Relaxed structures: CoGe2

A uniaxial stress strained CoGe2 along [010]. Positive strain is tensile. The atoms and the rest of the lattice relaxed, so that the only stress is the imposed one.

CoGe2 (Cmce), -1% uniaxial strain along [010], relaxed in PBEsol (GPAW):
{"group": "Cmce", "cell": {"a": 10.797, "b": 5.541, "c": 5.615}, "sites": [["Co", "8d", 0.1167, 0, 0.5], ["Ge", "8e", 0.25, 0.2484, 0.75], ["Ge", "8f", 0, 0.1581, 0.1593]]}

CoGe2 (Cmce), -0.5% uniaxial strain along [010], relaxed in PBEsol (GPAW):
{"group": "Cmce", "cell": {"a": 10.781, "b": 5.569, "c": 5.608}, "sites": [["Co", "8d", 0.1167, 0, 0.5], ["Ge", "8e", 0.25, 0.2482, 0.75], ["Ge", "8f", 0, 0.1583, 0.1589]]}

CoGe2 (Cmce), +0.5% uniaxial strain along [010], relaxed in PBEsol (GPAW):
{"group": "Cmce", "cell": {"a": 10.748, "b": 5.625, "c": 5.594}, "sites": [["Co", "8d", 0.1168, 0, 0.5], ["Ge", "8e", 0.25, 0.2479, 0.25], ["Ge", "8f", 0, 0.1586, 0.8418]]}

CoGe2 (Cmce), +1% uniaxial strain along [010], relaxed in PBEsol (GPAW):
{"group": "Cmce", "cell": {"a": 10.733, "b": 5.653, "c": 5.587}, "sites": [["Co", "8d", 0.1168, 0, 0.5], ["Ge", "8e", 0.25, 0.2478, 0.25], ["Ge", "8f", 0, 0.1588, 0.8421]]}

CoGe2 (Cmce), +1% uniaxial strain along [010], other dimensions held, relaxed in PBEsol (GPAW):
{"group": "Cmce", "cell": {"a": 10.764, "b": 5.653, "c": 5.601}, "sites": [["Co", "8d", 0.1168, 0, 0.5], ["Ge", "8e", 0.25, 0.2479, 0.25], ["Ge", "8f", 0, 0.1588, 0.8418]]}
